Relaxed structures: HfMo3Se2Te6

In HfMo3Se2Te6, every Hf atom was replaced by Zr or Sn. Each began in the structure of HfMo3Se2Te6, and the atoms and the lattice relaxed within its symmetry.

HfMo3Se2Te6 (P3m1), relaxed in rev-vdW-DF2 (VASP):
{"group": "P3m1", "cell": {"a": 3.548, "c": 27.606}, "sites": [["Hf", "1a", 0, 0, 0.6174], ["Mo", "1a", 0, 0, 0.1195], ["Mo", "1b", "1/3", "2/3", 0.3741], ["Mo", "1b", "1/3", "2/3", 0.8813], ["Se", "1b", "1/3", "2/3", 0.0623], ["Se", "1b", "1/3", "2/3", 0.5576], ["Te", "1a", 0, 0, 0.3086], ["Te", "1a", 0, 0, 0.4398], ["Te", "1a", 0, 0, 0.8156], ["Te", "1a", 0, 0, 0.9467], ["Te", "1b", "1/3", "2/3", 0.1857], ["Te", "1b", "1/3", "2/3", 0.6915]]}

HfMo3Se2Te6 (P3m1), relaxed in BEEF-vdW (VASP):
{"group": "P3m1", "cell": {"a": 3.588, "c": 28.781}, "sites": [["Hf", "1a", 0, 0, 0.6181], ["Mo", "1a", 0, 0, 0.1199], ["Mo", "1b", "1/3", "2/3", 0.3739], ["Mo", "1b", "1/3", "2/3", 0.8807], ["Se", "1b", "1/3", "2/3", 0.065], ["Se", "1b", "1/3", "2/3", 0.5609], ["Te", "1a", 0, 0, 0.3111], ["Te", "1a", 0, 0, 0.4368], ["Te", "1a", 0, 0, 0.8178], ["Te", "1a", 0, 0, 0.9435], ["Te", "1b", "1/3", "2/3", 0.1833], ["Te", "1b", "1/3", "2/3", 0.689]]}

ZrMo3Se2Te6 (P3m1), relaxed in rev-vdW-DF2 (VASP):
{"group": "P3m1", "cell": {"a": 3.551, "c": 27.627}, "sites": [["Mo", "1a", 0, 0, 0.1195], ["Mo", "1b", "1/3", "2/3", 0.3739], ["Mo", "1b", "1/3", "2/3", 0.8817], ["Se", "1b", "1/3", "2/3", 0.0625], ["Se", "1b", "1/3", "2/3", 0.5564], ["Te", "1a", 0, 0, 0.3085], ["Te", "1a", 0, 0, 0.4395], ["Te", "1a", 0, 0, 0.8161], ["Te", "1a", 0, 0, 0.947], ["Te", "1b", "1/3", "2/3", 0.1856], ["Te", "1b", "1/3", "2/3", 0.6924], ["Zr", "1a", 0, 0, 0.617]]}

ZrMo3Se2Te6 (P3m1), relaxed in BEEF-vdW (VASP):
{"group": "P3m1", "cell": {"a": 3.593, "c": 28.763}, "sites": [["Mo", "1a", 0, 0, 0.1201], ["Mo", "1b", "1/3", "2/3", 0.3739], ["Mo", "1b", "1/3", "2/3", 0.881], ["Se", "1b", "1/3", "2/3", 0.0653], ["Se", "1b", "1/3", "2/3", 0.5595], ["Te", "1a", 0, 0, 0.3112], ["Te", "1a", 0, 0, 0.4368], ["Te", "1a", 0, 0, 0.8181], ["Te", "1a", 0, 0, 0.9437], ["Te", "1b", "1/3", "2/3", 0.1835], ["Te", "1b", "1/3", "2/3", 0.6895], ["Zr", "1a", 0, 0, 0.6175]]}

SnMo3Se2Te6 (P3m1), unstable to distortion according to a learned potential, relaxed in rev-vdW-DF2 (VASP):
{"group": "P3m1", "cell": {"a": 3.535, "c": 28.234}, "sites": [["Mo", "1a", 0, 0, 0.1201], ["Mo", "1b", "1/3", "2/3", 0.3695], ["Mo", "1b", "1/3", "2/3", 0.8865], ["Se", "1b", "1/3", "2/3", 0.0641], ["Se", "1b", "1/3", "2/3", 0.5488], ["Sn", "1a", 0, 0, 0.6109], ["Te", "1a", 0, 0, 0.3053], ["Te", "1a", 0, 0, 0.4338], ["Te", "1a", 0, 0, 0.8223], ["Te", "1a", 0, 0, 0.9508], ["Te", "1b", "1/3", "2/3", 0.185], ["Te", "1b", "1/3", "2/3", 0.7031]]}

SnMo3Se2Te6 (P3m1), unstable to distortion according to a learned potential, relaxed in BEEF-vdW (VASP):
{"group": "P3m1", "cell": {"a": 3.579, "c": 29.35}, "sites": [["Mo", "1a", 0, 0, 0.1206], ["Mo", "1b", "1/3", "2/3", 0.3699], ["Mo", "1b", "1/3", "2/3", 0.8852], ["Se", "1b", "1/3", "2/3", 0.0666], ["Se", "1b", "1/3", "2/3", 0.5518], ["Sn", "1a", 0, 0, 0.611], ["Te", "1a", 0, 0, 0.3082], ["Te", "1a", 0, 0, 0.4317], ["Te", "1a", 0, 0, 0.8236], ["Te", "1a", 0, 0, 0.947], ["Te", "1b", "1/3", "2/3", 0.1828], ["Te", "1b", "1/3", "2/3", 0.7015]]}
